Relaxed structures: Ca4SbBr5

A uniaxial stress strained Ca4SbBr5 along [010]. Positive strain is tensile. Indices refer to the conventional cell of the ordered crystal (C2/m). The atoms and the rest of the lattice relaxed, so that the only stress is the imposed one.

Ca4SbBr5 (C2/m), -1.5% uniaxial strain along [010], relaxed in HSE06:
{"group": "C2/m", "cell": {"a": 18.757, "b": 4.312, "c": 8.689, "beta": 104.57}, "sites": [["Br", "2c", 0, 0, 0.5], ["Br", "4i", 0.1667, 0.5, 0.3318], ["Br", "4i", 0.1707, 0.5, 0.8659], ["Ca", "4i", 0.0028, 0.5, 0.2481], ["Ca", "4i", 0.1678, 0, 0.1084], ["Sb", "2a", 0, 0, 0]]}

Ca4SbBr5 (C2/m), -1.5% uniaxial strain along [010], relaxed in PBEsol:
{"group": "C2/m", "cell": {"a": 18.456, "b": 4.237, "c": 8.548, "beta": 105.38}, "sites": [["Br", "2c", 0, 0, 0.5], ["Br", "4i", 0.1688, 0.5, 0.3378], ["Br", "4i", 0.1691, 0.5, 0.8644], ["Ca", "4i", 0.0037, 0.5, 0.2511], ["Ca", "4i", 0.169, 0, 0.1108], ["Sb", "2a", 0, 0, 0]]}

Ca4SbBr5 (C2/m), -1.5% uniaxial strain along [010], relaxed in r2SCAN:
{"group": "C2/m", "cell": {"a": 18.665, "b": 4.292, "c": 8.625, "beta": 105.29}, "sites": [["Br", "2c", 0, 0, 0.5], ["Br", "4i", 0.1689, 0.5, 0.3368], ["Br", "4i", 0.1696, 0.5, 0.8631], ["Ca", "4i", 0.0036, 0.5, 0.2503], ["Ca", "4i", 0.1687, 0, 0.1102], ["Sb", "2a", 0, 0, 0]]}

Ca4SbBr5 (C2/m), +1.5% uniaxial strain along [010], relaxed in HSE06:
{"group": "C2/m", "cell": {"a": 18.676, "b": 4.444, "c": 8.592, "beta": 104.66}, "sites": [["Br", "2c", 0, 0, 0.5], ["Br", "4i", 0.1668, 0.5, 0.3317], ["Br", "4i", 0.1706, 0.5, 0.8687], ["Ca", "4i", 0.0024, 0.5, 0.2467], ["Ca", "4i", 0.1684, 0, 0.1115], ["Sb", "2a", 0, 0, 0]]}

Ca4SbBr5 (C2/m), +1.5% uniaxial strain along [010], relaxed in PBEsol:
{"group": "C2/m", "cell": {"a": 18.392, "b": 4.366, "c": 8.437, "beta": 105.51}, "sites": [["Br", "2c", 0, 0, 0.5], ["Br", "4i", 0.169, 0.5, 0.3384], ["Br", "4i", 0.169, 0.5, 0.8676], ["Ca", "4i", 0.0034, 0.5, 0.25], ["Ca", "4i", 0.1696, 0, 0.1142], ["Sb", "2a", 0, 0, 0]]}

Ca4SbBr5 (C2/m), +1.5% uniaxial strain along [010], relaxed in r2SCAN:
{"group": "C2/m", "cell": {"a": 18.594, "b": 4.423, "c": 8.524, "beta": 105.44}, "sites": [["Br", "2c", 0, 0, 0.5], ["Br", "4i", 0.1691, 0.5, 0.3371], ["Br", "4i", 0.1694, 0.5, 0.8658], ["Ca", "4i", 0.0033, 0.5, 0.2491], ["Ca", "4i", 0.1693, 0, 0.1135], ["Sb", "2a", 0, 0, 0]]}

Ca4SbBr5 (C2/m), +3% uniaxial strain along [010], relaxed in HSE06:
{"group": "C2/m", "cell": {"a": 18.629, "b": 4.509, "c": 8.548, "beta": 104.85}, "sites": [["Br", "2c", 0, 0, 0.5], ["Br", "4i", 0.1672, 0.5, 0.332], ["Br", "4i", 0.1704, 0.5, 0.8701], ["Ca", "4i", 0.0023, 0.5, 0.246], ["Ca", "4i", 0.1688, 0, 0.1135], ["Sb", "2a", 0, 0, 0]]}

Ca4SbBr5 (C2/m), +3% uniaxial strain along [010], relaxed in PBEsol:
{"group": "C2/m", "cell": {"a": 18.355, "b": 4.43, "c": 8.385, "beta": 105.64}, "sites": [["Br", "2c", 0, 0, 0.5], ["Br", "4i", 0.1689, 0.5, 0.8693], ["Br", "4i", 0.1692, 0.5, 0.3389], ["Ca", "4i", 0.0033, 0.5, 0.2494], ["Ca", "4i", 0.17, 0, 0.1163], ["Sb", "2a", 0, 0, 0]]}

Ca4SbBr5 (C2/m), +3% uniaxial strain along [010], relaxed in r2SCAN:
{"group": "C2/m", "cell": {"a": 18.555, "b": 4.488, "c": 8.477, "beta": 105.57}, "sites": [["Br", "2c", 0, 0, 0.5], ["Br", "4i", 0.1693, 0.5, 0.3374], ["Br", "4i", 0.1693, 0.5, 0.8673], ["Ca", "4i", 0.0032, 0.5, 0.2484], ["Ca", "4i", 0.1697, 0, 0.1154], ["Sb", "2a", 0, 0, 0]]}

Ca4SbBr5 (C2/m), +3% uniaxial strain along [010], other dimensions held, relaxed in HSE06:
{"group": "C2/m", "cell": {"a": 18.723, "b": 4.509, "c": 8.64, "beta": 104.6}, "sites": [["Br", "2c", 0, 0, 0.5], ["Br", "4i", 0.1662, 0.5, 0.3273], ["Br", "4i", 0.1708, 0.5, 0.871], ["Ca", "4i", 0.0021, 0.5, 0.2448], ["Ca", "4i", 0.1682, 0, 0.1109], ["Sb", "2a", 0, 0, 0]]}

Ca4SbBr5 (C2/m), +3% uniaxial strain along [010], other dimensions held, relaxed in PBEsol:
{"group": "C2/m", "cell": {"a": 18.425, "b": 4.43, "c": 8.491, "beta": 105.42}, "sites": [["Br", "2c", 0, 0, 0.5], ["Br", "4i", 0.1683, 0.5, 0.3337], ["Br", "4i", 0.1692, 0.5, 0.8704], ["Ca", "4i", 0.003, 0.5, 0.2481], ["Ca", "4i", 0.1695, 0, 0.1136], ["Sb", "2a", 0, 0, 0]]}

Ca4SbBr5 (C2/m), +3% uniaxial strain along [010], other dimensions held, relaxed in r2SCAN:
{"group": "C2/m", "cell": {"a": 18.631, "b": 4.488, "c": 8.573, "beta": 105.36}, "sites": [["Br", "2c", 0, 0, 0.5], ["Br", "4i", 0.1685, 0.5, 0.3328], ["Br", "4i", 0.1697, 0.5, 0.8683], ["Ca", "4i", 0.003, 0.5, 0.2472], ["Ca", "4i", 0.1692, 0, 0.1131], ["Sb", "2a", 0, 0, 0]]}
